Relaxed structures: YPtZnAl2

Films of YPtZnAl2 with (100) faces were cut to different thicknesses. Each has the bulk's composition, and bare surfaces. The in-plane lattice was held at the bulk's, and all atoms relaxed.

YPtZnAl2 (I4mm), relaxed in PBEsol:
{"group": "I4mm", "cell": {"a": 4.075, "c": 10.933}, "sites": [["Al", "4b", 0, 0.5, 0.2537], ["Pt", "2a", 0, 0, 0.6238], ["Y", "2a", 0, 0, 0.9993], ["Zn", "2a", 0, 0, 0.3976]]}

YPtZnAl2 (I4mm), relaxed in r2SCAN+SOC:
{"group": "I4mm", "cell": {"a": 4.108, "c": 10.912}, "sites": [["Al", "4b", 0, 0.5, 0.2529], ["Pt", "2a", 0, 0, 0.6253], ["Y", "2a", 0, 0, 0.9995], ["Zn", "2a", 0, 0, 0.3977]]}

The (100) surface of YPtZnAl2 (I4mm), 6.1 Å film, relaxed in r2SCAN:
15
Lattice="10.925 0 0 0 4.1085 0 0 0 17.0755" pbc="T T F"
Al 2.751 0 6.432
Zn 9.839 2.054 6.475
Al 8.241 0 6.566
Pt 1.416 2.054 6.558
Y 5.411 2.054 6.773
Y 0.074 0 8.538
Zn 4.249 0 8.538
Pt 6.735 0 8.538
Al 2.783 2.054 8.538
Al 8.241 2.054 8.538
Y 5.411 2.054 10.302
Al 8.241 0 10.509
Pt 1.416 2.054 10.517
Al 2.751 0 10.643
Zn 9.839 2.054 10.6

The (100) surface of YPtZnAl2 (I4mm), 6.1 Å film, relaxed in PBEsol:
15
Lattice="10.9329 0 0 0 4.0755 0 0 0 17.0755" pbc="T T F"
Al 2.758 0 6.435
Zn 9.845 2.038 6.479
Al 8.232 0 6.554
Pt 1.395 2.038 6.579
Y 5.427 2.038 6.796
Y 0.095 0 8.538
Zn 4.259 0 8.538
Pt 6.732 0 8.538
Al 2.795 2.038 8.538
Al 8.257 2.038 8.538
Y 5.427 2.038 10.28
Al 8.232 0 10.522
Pt 1.395 2.038 10.497
Al 2.758 0 10.64
Zn 9.845 2.038 10.596

The (100) surface of YPtZnAl2 (I4mm), 8.2 Å film, relaxed in r2SCAN:
20
Lattice="10.925 0 0 0 4.1085 0 0 0 19.1133" pbc="T T F"
Al 8.29 0 6.388
Zn 9.908 2.054 6.364
Al 2.811 0 6.467
Pt 1.497 2.054 6.644
Y 5.289 2.054 6.801
Pt 6.742 0 8.293
Y 0.09 0 8.419
Al 8.192 2.054 8.379
Zn 4.261 0 8.727
Al 2.699 2.054 8.756
Al 8.161 0 10.357
Zn 9.724 2.054 10.386
Al 2.73 0 10.734
Y 5.553 2.054 10.694
Pt 1.28 2.054 10.821
Y 10.752 0 12.312
Pt 6.959 0 12.469
Al 8.273 2.054 12.647
Zn 4.445 0 12.749
Al 2.828 2.054 12.725

The (100) surface of YPtZnAl2 (I4mm), 8.2 Å film, relaxed in PBEsol:
20
Lattice="10.9329 0 0 0 4.0755 0 0 0 19.1133" pbc="T T F"
Al 8.286 0 6.402
Zn 9.926 2.038 6.395
Al 2.826 0 6.487
Pt 1.487 2.038 6.669
Y 5.284 2.038 6.84
Pt 6.718 0 8.304
Y 0.123 0 8.431
Al 8.195 2.038 8.369
Zn 4.262 0 8.756
Al 2.708 2.038 8.774
Al 8.174 0 10.339
Zn 9.728 2.038 10.357
Al 2.728 0 10.744
Y 5.59 2.038 10.682
Pt 1.252 2.038 10.809
Y 10.751 0 12.274
Pt 6.954 0 12.444
Al 8.292 2.038 12.626
Zn 4.46 0 12.718
Al 2.819 2.038 12.711

The (100) surface of YPtZnAl2 (I4mm), 10.2 Å film, relaxed in r2SCAN:
25
Lattice="10.925 0 0 0 4.1085 0 0 0 21.1511" pbc="T T F"
Al 2.806 0 6.426
Al 8.257 0 6.399
Zn 9.869 2.054 6.365
Pt 1.481 2.054 6.528
Y 5.416 2.054 6.767
Pt 6.811 0 8.394
Y 0.015 0 8.462
Al 8.245 2.054 8.504
Zn 4.311 0 8.623
Al 2.741 2.054 8.583
Al 2.66 0 10.576
Al 8.094 0 10.576
Pt 1.281 2.054 10.576
Y 5.51 2.054 10.576
Zn 9.729 2.054 10.576
Zn 4.311 0 12.528
Al 2.741 2.054 12.568
Al 8.245 2.054 12.647
Y 0.015 0 12.689
Pt 6.811 0 12.757
Y 5.416 2.054 14.384
Pt 1.481 2.054 14.623
Al 2.806 0 14.725
Al 8.257 0 14.752
Zn 9.869 2.054 14.786

The (100) surface of YPtZnAl2 (I4mm), 10.2 Å film, relaxed in PBEsol:
25
Lattice="10.9329 0 0 0 4.0755 0 0 0 21.1511" pbc="T T F"
Al 8.244 0 6.396
Zn 9.872 2.038 6.383
Al 2.809 0 6.479
Pt 1.454 2.038 6.584
Y 5.425 2.038 6.814
Pt 6.81 0 8.406
Y 0.018 0 8.478
Al 8.263 2.038 8.507
Al 2.759 2.038 8.613
Zn 4.328 0 8.659
Al 2.659 0 10.576
Al 8.11 0 10.576
Pt 1.258 2.038 10.576
Y 5.543 2.038 10.576
Zn 9.73 2.038 10.576
Zn 4.328 0 12.492
Al 2.759 2.038 12.538
Al 8.263 2.038 12.644
Y 0.018 0 12.673
Pt 6.81 0 12.745
Y 5.425 2.038 14.337
Pt 1.454 2.038 14.567
Al 2.809 0 14.672
Al 8.244 0 14.755
Zn 9.872 2.038 14.768

The (100) surface of YPtZnAl2 (I4mm), 12.2 Å film, relaxed in r2SCAN:
30
Lattice="10.925 0 0 0 4.1085 0 0 0 23.1889" pbc="T T F"
Zn 9.917 2.054 6.341
Al 2.812 0 6.408
Al 8.297 0 6.358
Pt 1.505 2.054 6.545
Y 5.379 2.054 6.769
Pt 6.805 0 8.304
Y 0.054 0 8.44
Al 8.241 2.054 8.425
Zn 4.305 0 8.63
Al 2.758 2.054 8.618
Al 8.118 0 10.447
Zn 9.763 2.054 10.487
Al 2.698 0 10.65
Pt 1.316 2.054 10.637
Y 5.429 2.054 10.62
Al 8.161 2.054 12.539
Pt 6.779 0 12.552
Y 10.891 0 12.568
Zn 4.301 0 12.702
Al 2.656 2.054 12.742
Al 8.221 0 14.571
Zn 9.768 2.054 14.559
Y 5.516 2.054 14.749
Al 2.778 0 14.764
Pt 1.343 2.054 14.885
Y 10.842 0 16.42
Pt 6.968 0 16.644
Zn 4.454 0 16.848
Al 2.835 2.054 16.831
Al 8.274 2.054 16.781

The (100) surface of YPtZnAl2 (I4mm), 12.2 Å film, relaxed in PBEsol:
30
Lattice="10.9329 0 0 0 4.0755 0 0 0 23.1889" pbc="T T F"
Al 2.82 0 6.444
Al 8.275 0 6.365
Zn 9.917 2.038 6.361
Pt 1.479 2.038 6.597
Y 5.382 2.038 6.818
Pt 6.794 0 8.329
Y 0.071 0 8.449
Al 8.253 2.038 8.436
Al 2.769 2.038 8.648
Zn 4.313 0 8.667
Al 8.136 0 10.448
Zn 9.781 2.038 10.479
Y 5.439 2.038 10.635
Al 2.715 0 10.672
Pt 1.31 2.038 10.651
Pt 6.777 0 12.537
Al 8.182 2.038 12.517
Y 10.906 0 12.553
Zn 4.315 0 12.71
Al 2.669 2.038 12.741
Al 8.236 0 14.541
Zn 9.779 2.038 14.522
Y 5.537 2.038 14.74
Al 2.787 0 14.753
Pt 1.328 2.038 14.86
Y 10.848 0 16.37
Pt 6.945 0 16.592
Al 8.286 2.038 16.745
Zn 4.451 0 16.828
Al 2.809 2.038 16.823

The (100) surface of YPtZnAl2 (I4mm), 12.2 Å film, relaxed in r2SCAN+SOC:
30
Lattice="10.9116 0 0 0 4.1081 0 0 0 23.1889" pbc="T T F"
Al 2.806 0 6.413
Al 8.29 0 6.373
Zn 9.91 2.054 6.353
Pt 1.507 2.054 6.548
Y 5.366 2.054 6.774
Pt 6.791 0 8.309
Y 0.064 0 8.443
Al 8.222 2.054 8.428
Zn 4.299 0 8.636
Al 2.75 2.054 8.623
Al 8.109 0 10.444
Zn 9.756 2.054 10.484
Pt 1.318 2.054 10.641
Y 5.421 2.054 10.622
Al 2.696 0 10.657
Pt 6.774 0 12.548
Al 8.152 2.054 12.532
Y 10.877 0 12.567
Zn 4.3 0 12.705
Al 2.653 2.054 12.745
Al 8.206 0 14.566
Zn 9.754 2.054 14.553
Y 5.52 2.054 14.746
Al 2.767 0 14.761
Pt 1.335 2.054 14.88
Y 10.822 0 16.415
Pt 6.963 0 16.641
Zn 4.455 0 16.836
Al 2.834 2.054 16.816
Al 8.261 2.054 16.775
